Relaxed structures: MgLa3O

A uniaxial stress strained MgLa3O along [001]. Positive strain is tensile. Indices refer to the conventional cell of the ordered crystal (Pm-3m). The atoms and the rest of the lattice relaxed, so that the only stress is the imposed one.

MgLa3O (Pm-3m), -2% uniaxial strain along [001], relaxed in r2SCAN (VASP):
{"group": "P4/mmm", "cell": {"a": 5.15, "c": 5.02}, "sites": [["La", "1c", 0.5, 0.5, 0], ["La", "2e", 0, 0.5, 0.5], ["Mg", "1a", 0, 0, 0], ["O", "1d", 0.5, 0.5, 0.5]]}

MgLa3O (Pm-3m), -2% uniaxial strain along [001], relaxed in PBEsol (VASP):
{"group": "P4/mmm", "cell": {"a": 5.072, "c": 4.944}, "sites": [["La", "1c", 0.5, 0.5, 0], ["La", "2e", 0, 0.5, 0.5], ["Mg", "1a", 0, 0, 0], ["O", "1d", 0.5, 0.5, 0.5]]}

MgLa3O (Pm-3m), -1% uniaxial strain along [001], relaxed in r2SCAN (VASP):
{"group": "P4/mmm", "cell": {"a": 5.136, "c": 5.072}, "sites": [["La", "1c", 0.5, 0.5, 0], ["La", "2e", 0, 0.5, 0.5], ["Mg", "1a", 0, 0, 0], ["O", "1d", 0.5, 0.5, 0.5]]}

MgLa3O (Pm-3m), -1% uniaxial strain along [001], relaxed in PBEsol (VASP):
{"group": "P4/mmm", "cell": {"a": 5.058, "c": 4.994}, "sites": [["La", "1c", 0.5, 0.5, 0], ["La", "2e", 0, 0.5, 0.5], ["Mg", "1a", 0, 0, 0], ["O", "1d", 0.5, 0.5, 0.5]]}

MgLa3O (Pm-3m), +1% uniaxial strain along [001], relaxed in r2SCAN (VASP):
{"group": "P4/mmm", "cell": {"a": 5.11, "c": 5.174}, "sites": [["La", "1c", 0.5, 0.5, 0], ["La", "2e", 0, 0.5, 0.5], ["Mg", "1a", 0, 0, 0], ["O", "1d", 0.5, 0.5, 0.5]]}

MgLa3O (Pm-3m), +1% uniaxial strain along [001], relaxed in PBEsol (VASP):
{"group": "P4/mmm", "cell": {"a": 5.032, "c": 5.095}, "sites": [["La", "1c", 0.5, 0.5, 0], ["La", "2e", 0, 0.5, 0.5], ["Mg", "1a", 0, 0, 0], ["O", "1d", 0.5, 0.5, 0.5]]}

MgLa3O (Pm-3m), +2% uniaxial strain along [001], relaxed in r2SCAN (VASP):
{"group": "P4/mmm", "cell": {"a": 5.098, "c": 5.225}, "sites": [["La", "1c", 0.5, 0.5, 0], ["La", "2e", 0, 0.5, 0.5], ["Mg", "1a", 0, 0, 0], ["O", "1d", 0.5, 0.5, 0.5]]}

MgLa3O (Pm-3m), +2% uniaxial strain along [001], relaxed in PBEsol (VASP):
{"group": "P4/mmm", "cell": {"a": 5.02, "c": 5.146}, "sites": [["La", "1c", 0.5, 0.5, 0], ["La", "2e", 0, 0.5, 0.5], ["Mg", "1a", 0, 0, 0], ["O", "1d", 0.5, 0.5, 0.5]]}

MgLa3O (Pm-3m), +2% uniaxial strain along [001], other dimensions held, relaxed in r2SCAN (VASP):
{"group": "P4/mmm", "cell": {"a": 5.123, "c": 5.225}, "sites": [["La", "1c", 0.5, 0.5, 0], ["La", "2e", 0, 0.5, 0.5], ["Mg", "1a", 0, 0, 0], ["O", "1d", 0.5, 0.5, 0.5]]}

MgLa3O (Pm-3m), +2% uniaxial strain along [001], other dimensions held, relaxed in PBEsol (VASP):
{"group": "P4/mmm", "cell": {"a": 5.045, "c": 5.146}, "sites": [["La", "1c", 0.5, 0.5, 0], ["La", "2e", 0, 0.5, 0.5], ["Mg", "1a", 0, 0, 0], ["O", "1d", 0.5, 0.5, 0.5]]}
